Relaxed structures: Pb3Zn2Se5

Biaxial strain was applied to Pb3Zn2Se5 in the (0001) plane. Positive strain is tensile. Indices refer to the conventional cell of the ordered crystal (R3m). The atoms and the rest of the lattice relaxed, so that the only stress is the imposed one.

Pb3Zn2Se5 (R3m), -1% biaxial strain in the (0001) plane, relaxed in r2SCAN+rVV10:
{"group": "R3m", "cell": {"a": 4.103, "c": 55.213}, "sites": [["Pb", "3a", 0, 0, 0.7378], ["Pb", "3a", 0, 0, 0.869], ["Pb", "3a", 0, 0, 0], ["Se", "3a", 0, 0, 0.0997], ["Se", "3a", 0, 0, 0.2309], ["Se", "3a", 0, 0, 0.3627], ["Se", "3a", 0, 0, 0.4918], ["Se", "3a", 0, 0, 0.623], ["Zn", "3a", 0, 0, 0.1439], ["Zn", "3a", 0, 0, 0.2751]]}

Pb3Zn2Se5 (R3m), -1% biaxial strain in the (0001) plane, relaxed in rVV10:
{"group": "R3m", "cell": {"a": 4.189, "c": 55.843}, "sites": [["Pb", "3a", 0, 0, 0.0648], ["Pb", "3a", 0, 0, 0.8022], ["Pb", "3a", 0, 0, 0.9334], ["Se", "3a", 0, 0, 0.1788], ["Se", "3a", 0, 0, 0.3102], ["Se", "3a", 0, 0, 0.4394], ["Se", "3a", 0, 0, 0.5716], ["Se", "3a", 0, 0, 0.703], ["Zn", "3a", 0, 0, 0.5271], ["Zn", "3a", 0, 0, 0.6585]]}

Pb3Zn2Se5 (R3m), +1% biaxial strain in the (0001) plane, relaxed in r2SCAN+rVV10:
{"group": "R3m", "cell": {"a": 4.186, "c": 54.116}, "sites": [["Pb", "3a", 0, 0, 0.0666], ["Pb", "3a", 0, 0, 0.1977], ["Pb", "3a", 0, 0, 0.9353], ["Se", "3a", 0, 0, 0.2969], ["Se", "3a", 0, 0, 0.4283], ["Se", "3a", 0, 0, 0.5604], ["Se", "3a", 0, 0, 0.6896], ["Se", "3a", 0, 0, 0.8209], ["Zn", "3a", 0, 0, 0.3419], ["Zn", "3a", 0, 0, 0.4732]]}

Pb3Zn2Se5 (R3m), +1% biaxial strain in the (0001) plane, relaxed in rVV10:
{"group": "R3m", "cell": {"a": 4.273, "c": 54.77}, "sites": [["Pb", "3a", 0, 0, 0.065], ["Pb", "3a", 0, 0, 0.8022], ["Pb", "3a", 0, 0, 0.9335], ["Se", "3a", 0, 0, 0.1786], ["Se", "3a", 0, 0, 0.3101], ["Se", "3a", 0, 0, 0.4395], ["Se", "3a", 0, 0, 0.5719], ["Se", "3a", 0, 0, 0.7034], ["Zn", "3a", 0, 0, 0.5267], ["Zn", "3a", 0, 0, 0.6583]]}

Pb3Zn2Se5 (R3m), +2% biaxial strain in the (0001) plane, relaxed in r2SCAN+rVV10:
{"group": "R3m", "cell": {"a": 4.228, "c": 53.581}, "sites": [["Pb", "3a", 0, 0, 0.0649], ["Pb", "3a", 0, 0, 0.8023], ["Pb", "3a", 0, 0, 0.9334], ["Se", "3a", 0, 0, 0.1789], ["Se", "3a", 0, 0, 0.3103], ["Se", "3a", 0, 0, 0.4397], ["Se", "3a", 0, 0, 0.5719], ["Se", "3a", 0, 0, 0.7033], ["Zn", "3a", 0, 0, 0.5265], ["Zn", "3a", 0, 0, 0.658]]}

Pb3Zn2Se5 (R3m), +2% biaxial strain in the (0001) plane, relaxed in rVV10:
{"group": "R3m", "cell": {"a": 4.316, "c": 54.236}, "sites": [["Pb", "3a", 0, 0, 0.0651], ["Pb", "3a", 0, 0, 0.8021], ["Pb", "3a", 0, 0, 0.9335], ["Se", "3a", 0, 0, 0.1785], ["Se", "3a", 0, 0, 0.3101], ["Se", "3a", 0, 0, 0.4395], ["Se", "3a", 0, 0, 0.5721], ["Se", "3a", 0, 0, 0.7037], ["Zn", "3a", 0, 0, 0.5265], ["Zn", "3a", 0, 0, 0.6581]]}

Pb3Zn2Se5 (R3m), +2% biaxial strain in the (0001) plane, other dimensions held, relaxed in r2SCAN+rVV10:
{"group": "R3m", "cell": {"a": 4.228, "c": 54.659}, "sites": [["Pb", "3a", 0, 0, 0.0643], ["Pb", "3a", 0, 0, 0.802], ["Pb", "3a", 0, 0, 0.9331], ["Se", "3a", 0, 0, 0.1794], ["Se", "3a", 0, 0, 0.3106], ["Se", "3a", 0, 0, 0.4398], ["Se", "3a", 0, 0, 0.5718], ["Se", "3a", 0, 0, 0.7031], ["Zn", "3a", 0, 0, 0.5269], ["Zn", "3a", 0, 0, 0.6582]]}

Pb3Zn2Se5 (R3m), +2% biaxial strain in the (0001) plane, other dimensions held, relaxed in rVV10:
{"group": "R3m", "cell": {"a": 4.316, "c": 55.3}, "sites": [["Pb", "3a", 0, 0, 0.0647], ["Pb", "3a", 0, 0, 0.8019], ["Pb", "3a", 0, 0, 0.9331], ["Se", "3a", 0, 0, 0.1789], ["Se", "3a", 0, 0, 0.3104], ["Se", "3a", 0, 0, 0.4396], ["Se", "3a", 0, 0, 0.572], ["Se", "3a", 0, 0, 0.7035], ["Zn", "3a", 0, 0, 0.5268], ["Zn", "3a", 0, 0, 0.6584]]}
